Sn8Se5S3 (P1)

Sn8Se5S3 was modelled from SnS (Cmc21) by replacing 62.5% of the S by Se in an ordered pattern.

How was it computed?
We optimised the atoms and lattice with plane-wave r2SCAN+rVV10 in VASP. We then ran the hybrid HSE06 (VASP) on the result. For comparison we relaxed it with rev-vdW-DF2 (VASP).

Computing times, on virtual CPUs of a shared Intel Xeon server
Method | k-points | One run
r2SCAN+rVV10 (VASP) | 4×4×3 | 5.8 min on 16 CPUs
rev-vdW-DF2 (VASP) | 4×4×3 | 2.6 min on 12 CPUs
HSE06 (VASP) | 2×2×2 | 7.1 min on 16 CPUs
One run is the wall time to compute the 16-atom cell from scratch, at fixed geometry with those k-points, plus any analysis of its bands, orbitals and charges, which differs between methods.

The formation energy's elemental references include the S8 molecule.

What does the calculation predict?
Property | Method and value
Band gap (eV) | r2SCAN+rVV10 gives 0.86, HSE06 gives 1.12, rev-vdW-DF2 gives 0.55
Formation energy (eV/atom) | r2SCAN+rVV10 gives −0.496, rev-vdW-DF2 gives −0.512
Volume per atom (Å³) | r2SCAN+rVV10 gives 26.33, rev-vdW-DF2 gives 26.24
Harmonic-mean electron mass (m_e) | r2SCAN+rVV10 gives 0.214, rev-vdW-DF2 gives 0.201

In r2SCAN+rVV10 the gap is indirect; the valence edge is mainly Se p and Sn s; the conduction edge is mainly Sn p.

What is known of its stability?
Its r2SCAN+rVV10 energy of mixing from SnS and SnSe in the Cmc21 structure is +5 meV/atom.

Where are the atoms?
The crystal is triclinic (P1). Its primitive cell in extended XYZ format, in Å:
16
Lattice="2.0577 -5.8037 4.3957 2.0587 5.8181 4.414 -8.2307 -0.0007 -0.001" pbc="T T T"
S -6.173 -1.775 2.627
S 2.058 -1.784 7.026
S -2.056 -1.781 6.996
Se -2.057 -1.707 2.556
Se -4.121 -4.081 4.794
Se 0.008 -4.086 4.8
Se 2.075 1.73 4.804
Se -2.072 1.715 4.799
Sn -4.112 1.471 6.68
Sn 0 1.415 6.628
Sn 0.006 1.444 2.266
Sn -4.118 1.458 2.259
Sn -4.174 -1.375 4.358
Sn 0.055 -1.385 4.356
Sn -6.168 4.433 4.295
Sn -2.066 4.422 4.301